Relaxed structures: NiW

The outermost plane of W on both faces of a (110) film of NiW was replaced by Mn, Ru or Pt. The film has 10 atoms in its cell. They relaxed, at the in-plane lattice that an earlier step gave it.

A (110) film of NiW, about 9 Å thick, relaxed in PBEsol:
10
Lattice="3.6896 0 0 0 3.7471 0 0 0 20.4941" pbc="T T F"
W 0 1.874 6.569
Ni 1.845 0 6.668
W 0 0 8.337
Ni 1.845 1.874 8.412
Ni 1.845 0 10.247
W 0 1.874 10.247
Ni 1.845 1.874 12.082
W 0 0 12.157
Ni 1.845 0 13.827
W 0 1.874 13.925

A (110) film of NiW, about 9 Å thick, with Mn for the outermost W, spin-polarized, relaxed in PBEsol:
10
Lattice="3.6896 0 0 0 3.7471 0 0 0 20.3562" pbc="T T F"
Mn 0 1.874 6.499
Ni 1.845 0 6.687
W 0 0 8.298
Ni 1.845 1.874 8.343
Ni 1.845 0 10.178
W 0 1.874 10.178
Ni 1.845 1.874 12.014
W 0 0 12.058
Ni 1.845 0 13.669
Mn 0 1.874 13.857

A (110) film of NiW, about 9 Å thick, with Ru for the outermost W, relaxed in PBEsol:
10
Lattice="3.6896 0 0 0 3.7471 0 0 0 20.3562" pbc="T T F"
Ni 1.845 0 6.62
Ru 0 1.874 6.583
W 0 0 8.223
Ni 1.845 1.874 8.374
Ni 1.845 0 10.178
W 0 1.874 10.178
Ni 1.845 1.874 11.982
W 0 0 12.133
Ni 1.845 0 13.736
Ru 0 1.874 13.773

A (110) film of NiW, about 9 Å thick, with Pt for the outermost W, relaxed in PBEsol:
10
Lattice="3.6896 0 0 0 3.7471 0 0 0 20.3562" pbc="T T F"
Pt 0 1.874 6.497
Ni 1.845 0 6.61
W 0 0 8.284
Ni 1.845 1.874 8.351
Ni 1.845 0 10.178
W 0 1.874 10.178
Ni 1.845 1.874 12.005
W 0 0 12.072
Ni 1.845 0 13.746
Pt 0 1.874 13.86
